SnGe3Sb4 (P-3m1)

SnGe3Sb4 was built from GeSb (Fm-3m) by relaxing it anew from the NiAs type structure, then replacing 25% of the Ge by Sn in an ordered pattern. Its cell repeats the parent's along one axis only, so it is a superlattice, whose gap and energy can be far from those of a well-mixed alloy.

The geometry is from PBE (VASP, 500 eV cutoff) under symmetry constraints. Values from the machine-learned potential PET-OMAD-S follow a separate relaxation.

Computing times, on virtual CPUs of a shared server
Method | k-points | One run
PBE (VASP) | 10×10×3 | 4.1 min on 1 CPU
PET-OMAD-S | n/a | under 1 s on 1 CPU
One run is the wall time to compute the 8-atom cell from scratch, at fixed geometry with those k-points, plus any analysis of its bands, orbitals and charges, which differs between methods.

The density of states is a broadened average over interpolated bands, and can be 20% or more from the value at the Fermi level itself.

Method | Formation energy (eV/atom) | Volume per atom (Å³) | Bulk modulus (GPa) | Density of states within 0.4 eV of E_F (states/eV per atom)
PBE | 0.139 | 26.15 | n/a | 0.49
PET-OMAD-S | 0.123 | 24.89 | 59 | n/a

It has no band gap in PBE.

At 0 K, PET-OMAD-S finds no imaginary vibration in a supercell of 32 atoms. In PBE it is unstable against its elements.

data_SnGe3Sb4
_symmetry_space_group_name_H-M 'P-3m1'
_symmetry_Int_Tables_number 164
_cell_length_a 4.073
_cell_length_b 4.073
_cell_length_c 14.565
_cell_angle_alpha 90
_cell_angle_beta 90
_cell_angle_gamma 120
loop_
_atom_site_label
_atom_site_fract_x
_atom_site_fract_y
_atom_site_fract_z
Sn1 0 0 0
Ge1 0 0 0.5
Ge2 0 0 0.2565
Sb1 0.3333 0.6667 0.1396
Sb2 0.6667 0.3333 0.3792